Relaxed structures: NbW2Mo3

Films of NbW2Mo3 with (010) faces were cut to different thicknesses. Each has the bulk's composition, and bare surfaces. Indices refer to the conventional cell of the ordered crystal (Cmmm). The in-plane lattice was held at the bulk's, and all atoms relaxed.

NbW2Mo3 (Cmmm), relaxed in r2SCAN+D3(BJ)-ATM:
{"group": "Cmmm", "cell": {"a": 4.493, "b": 9.532, "c": 4.471}, "sites": [["Mo", "2c", 0, 0.5, 0.5], ["Mo", "4j", 0, 0.1679, 0.5], ["Nb", "2a", 0, 0, 0], ["W", "4i", 0, 0.3314, 0]]}

The (010) surface of NbW2Mo3 (Cmmm), 4.7 Å film, relaxed in r2SCAN:
6
Lattice="4.4807 0 0 0 4.5016 0 0 0 16.1965" pbc="T T F"
Mo 2.24 2.251 6.641
W 0 0 6.705
Mo 2.24 0 8.098
Nb 0 2.251 8.098
W 0 0 9.492
Mo 2.24 2.251 9.555

The (010) surface of NbW2Mo3 (Cmmm), 4.7 Å film, relaxed in PBEsol:
6
Lattice="4.4504 0 0 0 4.4768 0 0 0 16.1965" pbc="T T F"
Mo 2.225 2.238 6.648
W 0 0 6.698
Mo 2.225 0 8.098
Nb 0 2.238 8.098
W 0 0 9.499
Mo 2.225 2.238 9.549

The (010) surface of NbW2Mo3 (Cmmm), 4.7 Å film, relaxed in r2SCAN+D3(BJ)-ATM:
6
Lattice="4.4712 0 0 0 4.4931 0 0 0 16.1965" pbc="T T F"
Mo 2.236 2.247 6.638
W 0 0 6.702
Mo 2.236 0 8.098
Nb 0 2.247 8.098
W 0 0 9.495
Mo 2.236 2.247 9.559

The (010) surface of NbW2Mo3 (Cmmm), 9.5 Å film, relaxed in r2SCAN:
12
Lattice="4.4807 0 0 0 4.5016 0 0 0 20.9442" pbc="T T F"
Mo 2.24 2.251 6.62
W 0 0 6.693
Mo 2.24 0 8.05
Nb 0 2.251 8.068
W 0 0 9.7
Mo 2.24 2.251 9.727
Mo 2.24 0 11.217
W 0 2.251 11.244
Nb 0 0 12.876
Mo 2.24 2.251 12.895
Mo 2.24 0 14.325
W 0 2.251 14.251

The (010) surface of NbW2Mo3 (Cmmm), 9.5 Å film, relaxed in PBEsol:
12
Lattice="4.4504 0 0 0 4.4768 0 0 0 20.9442" pbc="T T F"
W 0 0 6.702
Mo 2.225 2.238 6.655
Mo 2.225 0 8.07
Nb 0 2.238 8.087
W 0 0 9.693
Mo 2.225 2.238 9.717
Mo 2.225 0 11.227
W 0 2.238 11.251
Nb 0 0 12.857
Mo 2.225 2.238 12.874
W 0 2.238 14.243
Mo 2.225 0 14.289

The (010) surface of NbW2Mo3 (Cmmm), 9.5 Å film, relaxed in r2SCAN+D3(BJ)-ATM:
12
Lattice="4.4712 0 0 0 4.4931 0 0 0 20.9442" pbc="T T F"
Mo 2.236 2.247 6.628
W 0 0 6.696
Mo 2.236 0 8.056
Nb 0 2.247 8.074
W 0 0 9.7
Mo 2.236 2.247 9.726
Mo 2.236 0 11.218
W 0 2.247 11.244
Nb 0 0 12.87
Mo 2.236 2.247 12.888
W 0 2.247 14.248
Mo 2.236 0 14.316

The (010) surface of NbW2Mo3 (Cmmm), 14.2 Å film, relaxed in r2SCAN:
18
Lattice="4.4807 0 0 0 4.5016 0 0 0 25.692" pbc="T T F"
Mo 2.24 2.251 6.642
W 0 0 6.671
Mo 2.24 0 8.038
Nb 0 2.251 8.057
W 0 0 9.698
Mo 2.24 2.251 9.694
Mo 2.24 0 11.243
W 0 2.251 11.248
Nb 0 0 12.846
Mo 2.24 2.251 12.846
Mo 2.24 0 14.449
W 0 2.251 14.444
W 0 0 15.994
Mo 2.24 2.251 15.998
Nb 0 2.251 17.635
Mo 2.24 0 17.654
W 0 0 19.021
Mo 2.24 2.251 19.05

The (010) surface of NbW2Mo3 (Cmmm), 14.2 Å film, relaxed in PBEsol:
18
Lattice="4.4504 0 0 0 4.4768 0 0 0 25.692" pbc="T T F"
W 0 0 6.701
Mo 2.225 2.238 6.683
Mo 2.225 0 8.071
Nb 0 2.238 8.088
W 0 0 9.709
Mo 2.225 2.238 9.706
Mo 2.225 0 11.257
W 0 2.238 11.261
Nb 0 0 12.846
Mo 2.225 2.238 12.846
Mo 2.225 0 14.435
W 0 2.238 14.43
W 0 0 15.983
Mo 2.225 2.238 15.986
Mo 2.225 0 17.621
Nb 0 2.238 17.604
W 0 0 18.991
Mo 2.225 2.238 19.009

The (010) surface of NbW2Mo3 (Cmmm), 14.2 Å film, relaxed in r2SCAN+D3(BJ)-ATM:
18
Lattice="4.4712 0 0 0 4.4931 0 0 0 25.692" pbc="T T F"
W 0 0 6.68
Mo 2.236 2.247 6.651
Mo 2.236 0 8.049
Nb 0 2.247 8.068
W 0 0 9.705
Mo 2.236 2.247 9.701
Mo 2.236 0 11.247
W 0 2.247 11.252
Nb 0 0 12.846
Mo 2.236 2.247 12.846
Mo 2.236 0 14.445
W 0 2.247 14.44
W 0 0 15.987
Mo 2.236 2.247 15.991
Mo 2.236 0 17.642
Nb 0 2.247 17.624
W 0 0 19.012
Mo 2.236 2.247 19.041

The (010) surface of NbW2Mo3 (Cmmm), 19.0 Å film, relaxed in r2SCAN:
24
Lattice="4.4807 0 0 0 4.5016 0 0 0 30.4397" pbc="T T F"
Mo 2.24 2.251 6.613
W 0 0 6.654
Mo 2.24 0 8.023
Nb 0 2.251 8.045
W 0 0 9.671
Mo 2.24 2.251 9.675
Mo 2.24 0 11.223
W 0 2.251 11.238
Nb 0 0 12.817
Mo 2.24 2.251 12.83
Mo 2.24 0 14.435
W 0 2.251 14.454
W 0 0 15.986
Mo 2.24 2.251 16.004
Mo 2.24 0 17.61
Nb 0 2.251 17.623
W 0 0 19.202
Mo 2.24 2.251 19.216
Mo 2.24 0 20.765
W 0 2.251 20.769
Nb 0 0 22.394
Mo 2.24 2.251 22.417
Mo 2.24 0 23.827
W 0 2.251 23.785

The (010) surface of NbW2Mo3 (Cmmm), 19.0 Å film, relaxed in PBEsol:
24
Lattice="4.4504 0 0 0 4.4768 0 0 0 30.4397" pbc="T T F"
W 0 0 6.705
Mo 2.225 2.238 6.679
Mo 2.225 0 8.074
Nb 0 2.238 8.095
W 0 0 9.702
Mo 2.225 2.238 9.705
Mo 2.225 0 11.255
W 0 2.238 11.269
Nb 0 0 12.834
Mo 2.225 2.238 12.845
Mo 2.225 0 14.439
W 0 2.238 14.454
W 0 0 15.985
Mo 2.225 2.238 16
Mo 2.225 0 17.595
Nb 0 2.238 17.606
W 0 0 19.17
Mo 2.225 2.238 19.185
Mo 2.225 0 20.735
W 0 2.238 20.738
Nb 0 0 22.345
Mo 2.225 2.238 22.366
W 0 2.238 23.735
Mo 2.225 0 23.761

The (010) surface of NbW2Mo3 (Cmmm), 19.0 Å film, relaxed in r2SCAN+D3(BJ)-ATM:
24
Lattice="4.4712 0 0 0 4.4931 0 0 0 30.4397" pbc="T T F"
Mo 2.236 2.247 6.63
W 0 0 6.67
Mo 2.236 0 8.04
Nb 0 2.247 8.062
W 0 0 9.684
Mo 2.236 2.247 9.688
Mo 2.236 0 11.234
W 0 2.247 11.248
Nb 0 0 12.824
Mo 2.236 2.247 12.836
Mo 2.236 0 14.437
W 0 2.247 14.454
W 0 0 15.985
Mo 2.236 2.247 16.003
Mo 2.236 0 17.604
Nb 0 2.247 17.616
W 0 0 19.191
Mo 2.236 2.247 19.206
Mo 2.236 0 20.752
W 0 2.247 20.756
Nb 0 0 22.377
Mo 2.236 2.247 22.399
Mo 2.236 0 23.81
W 0 2.247 23.769
